Relaxed structures: Ca2MgPAs

In Ca2MgPAs, a fraction x of the Mg atoms was replaced by Zn. Every composition used one cell of 10 atoms with 2 of these sites, and the atoms and the lattice relaxed.

Ca4MgZnP2As2 (Cm), relaxed in PBEsol (our DFT code):
{"group": "Cm", "cell": {"a": 15.6, "b": 4.138, "c": 7.139, "beta": 91.12}, "sites": [["As", "2a", 0.066, 0.5, 0.2993], ["As", "2a", 0.4368, 0, 0.7927], ["Ca", "2a", 0.0388, 0, 0.0001], ["Ca", "2a", 0.2061, 0, 0.3552], ["Ca", "2a", 0.2924, 0.5, 0.8462], ["Ca", "2a", 0.4674, 0.5, 0.5053], ["Mg", "2a", 0.4021, 0, 0.1618], ["P", "2a", 0.1701, 0, 0.7444], ["P", "2a", 0.3234, 0.5, 0.2499], ["Zn", "2a", 0.0968, 0.5, 0.6583]]}

Ca4MgZnP2As2 (Cm), relaxed in optB88-vdW (CP2K):
{"group": "Cm", "cell": {"a": 15.897, "b": 4.178, "c": 7.187, "beta": 90.99}, "sites": [["As", "2a", 0.0646, 0.5, 0.2954], ["As", "2a", 0.4363, 0, 0.7929], ["Ca", "2a", 0.0397, 0, 0.997], ["Ca", "2a", 0.2045, 0, 0.3541], ["Ca", "2a", 0.2943, 0.5, 0.8456], ["Ca", "2a", 0.4666, 0.5, 0.5041], ["Mg", "2a", 0.3988, 0, 0.1634], ["P", "2a", 0.1735, 0, 0.7483], ["P", "2a", 0.3217, 0.5, 0.2541], ["Zn", "2a", 0.1, 0.5, 0.6583]]}

Ca2ZnPAs (Cmc21), relaxed in PBEsol (our DFT code):
{"group": "Cmc2_1", "cell": {"a": 4.081, "b": 15.369, "c": 7.076}, "sites": [["As", "4a", 0, 0.4338, 0.2031], ["Ca", "4a", 0, 0.0332, 0.9953], ["Ca", "4a", 0, 0.2088, 0.6499], ["P", "4a", 0, 0.1694, 0.2566], ["Zn", "4a", 0, 0.4048, 0.8384]]}
